Relaxed structures: Ba3HfTi2O9

In Ba3HfTi2O9, every Ti atom was replaced by Zr or Sn. Each began in the structure of Ba3HfTi2O9, and the atoms and the lattice relaxed within its symmetry.

Ba3HfTi2O9 (Amm2), unstable to distortion according to a learned potential, relaxed in r2SCAN (VASP):
{"group": "Amm2", "cell": {"a": 4.069, "b": 17.177, "c": 5.729}, "sites": [["Ba", "2a", 0, 0, 0.6633], ["Ba", "4d", 0, 0.1703, 0.1663], ["Hf", "2b", 0.5, 0, 0.1664], ["O", "2a", 0, 0, 0.1582], ["O", "4d", 0, 0.1681, 0.6614], ["O", "4e", 0.5, 0.086, 0.903], ["O", "4e", 0.5, 0.086, 0.4181], ["O", "4e", 0.5, 0.2491, 0.9075], ["Ti", "4e", 0.5, 0.1672, 0.6696]]}

Ba3HfZr2O9 (Cmmm), relaxed in r2SCAN (VASP):
{"group": "Cmmm", "cell": {"a": 5.929, "b": 17.786, "c": 4.192}, "sites": [["Ba", "2b", 0, 0.5, 0], ["Ba", "4i", 0, 0.1661, 0], ["Hf", "2d", 0, 0, 0.5], ["O", "2a", 0, 0, 0], ["O", "4f", 0.25, 0.25, 0.5], ["O", "4i", 0, 0.3341, 0], ["O", "8q", 0.2479, 0.0826, 0.5], ["Zr", "4j", 0, 0.3338, 0.5]]}

Ba3HfZr2O9 (Cmmm), relaxed in PBE (VASP):
{"group": "Cmmm", "cell": {"a": 5.963, "b": 17.89, "c": 4.216}, "sites": [["Ba", "2b", 0, 0.5, 0], ["Ba", "4i", 0, 0.1662, 0], ["Hf", "2d", 0, 0, 0.5], ["O", "2a", 0, 0, 0], ["O", "4f", 0.25, 0.25, 0.5], ["O", "4i", 0, 0.334, 0], ["O", "8q", 0.2483, 0.0828, 0.5], ["Zr", "4j", 0, 0.3337, 0.5]]}

Ba3HfSn2O9 (Cmmm), relaxed in r2SCAN (VASP):
{"group": "Cmmm", "cell": {"a": 5.854, "b": 17.56, "c": 4.155}, "sites": [["Ba", "2b", 0, 0.5, 0], ["Ba", "4i", 0, 0.1679, 0], ["Hf", "2d", 0, 0, 0.5], ["O", "2a", 0, 0, 0], ["O", "4f", 0.25, 0.25, 0.5], ["O", "4i", 0, 0.3334, 0], ["O", "8q", 0.2496, 0.4166, 0.5], ["Sn", "4j", 0, 0.3336, 0.5]]}

Ba3HfSn2O9 (Cmmm), relaxed in PBE (VASP):
{"group": "Cmmm", "cell": {"a": 5.906, "b": 17.717, "c": 4.195}, "sites": [["Ba", "2b", 0, 0.5, 0], ["Ba", "4i", 0, 0.1681, 0], ["Hf", "2d", 0, 0, 0.5], ["O", "2a", 0, 0, 0], ["O", "4f", 0.25, 0.25, 0.5], ["O", "4i", 0, 0.3337, 0], ["O", "8q", 0.2498, 0.0831, 0.5], ["Sn", "4j", 0, 0.334, 0.5]]}

Ba3HfZr2O9 (Cmmm), held on the lattice of Ba3HfTi2O9, relaxed in r2SCAN (VASP):
{"group": "Cmmm", "cell": {"a": 5.73, "b": 17.179, "c": 4.069}, "sites": [["Ba", "2b", 0, 0.5, 0], ["Ba", "4i", 0, 0.1664, 0], ["Hf", "2d", 0, 0, 0.5], ["O", "2a", 0, 0, 0], ["O", "4f", 0.25, 0.25, 0.5], ["O", "4i", 0, 0.3339, 0], ["O", "8q", 0.2483, 0.0827, 0.5], ["Zr", "4j", 0, 0.3338, 0.5]]}
